Relaxed structures: TaGe2

One point defect at a time was put into TaGe2: Ge vacancy; Ta-on-Ge antisite; H interstitial. The perfect cell has 27 atoms. Its lattice was held, and the atoms relaxed.

A neutral Ge vacancy in TaGe2 (P3212), 27-atom cell, relaxed in PBEsol:
{"group": "C2", "cell": {"a": 14.338, "b": 8.559, "c": 8.349, "beta": 123.55}, "sites": [["Ge", "2a", 0, 0.6843, 0], ["Ge", "4c", 0.0258, 0.4148, 0.715], ["Ge", "4c", 0.0287, 0.7552, 0.7268], ["Ge", "4c", 0.14, 0.2498, 0.6078], ["Ge", "4c", 0.1442, 0.9121, 0.6191], ["Ge", "4c", 0.1546, 0.1563, 0.3052], ["Ge", "4c", 0.1665, 0.498, 0.3349], ["Ge", "4c", 0.1778, 0.9222, 0.0469], ["Ge", "4c", 0.1929, 0.2518, 0.0461], ["Ta", "2a", 0, 0.3488, 0], ["Ta", "4c", 0.0273, 0.0818, 0.71], ["Ta", "4c", 0.1406, 0.5851, 0.6148], ["Ta", "4c", 0.1703, 0.8297, 0.3411], ["Ta", "4c", 0.1916, 0.5781, 0.0502]]}

A neutral Ta-on-Ge antisite in TaGe2 (P3212), 27-atom cell, relaxed in PBEsol:
27
Lattice="-2.4709 -4.2797 6.7299 4.9418 0 6.7299 -2.4709 4.2797 6.7299" pbc="T T T"
Ge 0 -1.326 3.365
Ta -1.23 -2.159 5.588
Ge 1.211 -0.701 5.605
Ge -1.189 0.696 5.609
Ge -1.282 -3.584 7.85
Ta 1.237 -2.147 7.853
Ge -1.241 -0.765 7.851
Ge 3.73 -0.701 7.855
Ge 1.204 0.681 7.885
Ta -1.241 2.121 7.872
Ta -2.471 -2.719 10.095
Ge -0.031 -1.434 10.105
Ta 2.476 -0.003 10.121
Ta -2.471 0.065 10.095
Ge -0.005 1.404 10.108
Ge 1.267 -3.599 12.304
Ge -3.701 -0.765 12.339
Ge 1.218 -0.691 12.313
Ta 1.234 2.133 12.337
Ta -1.175 -2.148 12.428
Ge -1.203 0.696 12.35
Ta 1.175 -2.148 14.492
Ge -1.218 -0.691 14.607
Ge 1.203 0.696 14.569
Ge 0.031 -1.434 16.814
Ta -2.476 -0.003 16.799
Ge 0.005 1.404 16.812

A neutral H interstitial in TaGe2 (P3212), 27-atom cell, relaxed in PBEsol:
28
Lattice="-2.4709 -4.2797 6.7299 4.9418 0 6.7299 -2.4709 4.2797 6.7299" pbc="T T T"
Ge -0.009 -1.42 3.364
Ge 0.015 1.398 3.369
Ta -1.229 -2.149 5.614
Ge 1.214 -0.701 5.608
Ge -1.203 0.695 5.608
Ge -1.38 -3.68 7.779
Ge -1.203 -0.712 7.847
Ta -1.231 2.136 7.846
Ta 1.269 -2.12 7.866
Ge 3.695 -0.725 7.853
Ge 1.225 0.718 7.852
H -0.126 -2.78 8.973
Ta -2.456 -0.004 10.086
Ta 2.476 -0.003 10.1
Ge 0.004 1.443 10.093
Ta 0 4.241 10.08
Ge 0.026 -1.245 10.167
Ge 1.243 -3.579 12.33
Ta -1.224 -2.141 12.333
Ge -3.706 -0.743 12.299
Ge -1.221 0.713 12.346
Ta 1.246 2.134 12.338
Ge 1.261 -0.699 12.377
Ta 1.246 -2.151 14.59
Ge -1.194 -0.701 14.564
Ge 1.228 0.703 14.589
Ge 0.005 -1.415 16.817
Ge 0.01 1.385 16.842
